Magnetic moments of Pr4Fe3B6 (R-3m)

The starting structure is Materials Project mp-1104305.

VASP relaxed the atoms and the lattice in PBE, with PBE PAW potentials (B, Fe_pv, Pr_3), a 520 eV cutoff, Gaussian smearing of 0.1 eV and 6×6×6 k-points along the computed cell's own vectors. The spins are collinear and spin–orbit coupling is left out, so no moment has an orbital part. An atom's moment is the part within a sphere round it, so the atoms' moments needn't add up to the cell's. In a test, such moments on V to Ni lay typically 0.2 to 0.4 μB from measured ordered moments. In a test, a search of spin orders like the one below ended with antiparallel spins for three in four known antiferromagnets, and with parallel ones for seven in eight ferromagnets.

Computing times, on virtual CPUs of a shared server
Method | k-points | Work | Runs | Total CPU time
PBE (VASP) | 6×6×6 | 1 cell of 13 atoms, relaxed | 6 | 15 h
A total includes any relaxation, mostly from another method's geometry, and further runs for band edges, spin states, other properties or references, whose cells and meshes can differ.

The 4f electrons of Pr are frozen in the core, as in Pr³⁺, so no computed moment includes theirs. By Hund's rules the free ion has 3.2 μB, from spin and orbit together, and a crystal's field can lower that. The PBE formation energy is against the pure elements, each relaxed by the same method, and has no fitted corrections. In a test on known compounds, such values lay typically 0.05 eV per atom from measured enthalpies, and over 0.18 in one case of ten. It doesn't show whether the crystal is stable against other compounds.

The crystal is trigonal, R-3m (No. 166, hexagonal axes), with a = 5.419 Å, c = 22.830 Å. These and the sites are of the conventional cell, and the computed one has 13 atoms.

Element | Site | Position | Spin moment in PBE, without the 4f electrons of Pr (μB)
B | 18g | 0, 0.3339, 1/2 | 0.00
Fe | 3a | 0, 0, 0 | 2.98
Fe | 6c | 0, 0, 0.1171 | 0.24
Pr | 6c | 0, 0, 0.2571 | −0.09
Pr | 6c | 0, 0, 0.4109 | −0.08

Net spin moment of the 13-atom cell, without the 4f electrons of Pr: PBE gives 2.56 μB
Formation energy: PBE gives −0.266 eV/atom
Volume: PBE gives 14.89 Å³ per atom

In PBE the state given has parallel spins, and no gap or one of under 0.1 eV. Its spins started with sizes of 3 μB on Fe. The crystal was first relaxed from a start with parallel spins, and two other patterns of signs were then tried at that geometry. The first state is the one given. The nearest other had antiparallel spins that cancel, and lay 7 meV per atom of Fe above it. So small a difference leaves the true order open. The relaxation kept the symmetry of the atoms and their starting spins. Any distortions of under 0.02 Å were then averaged out.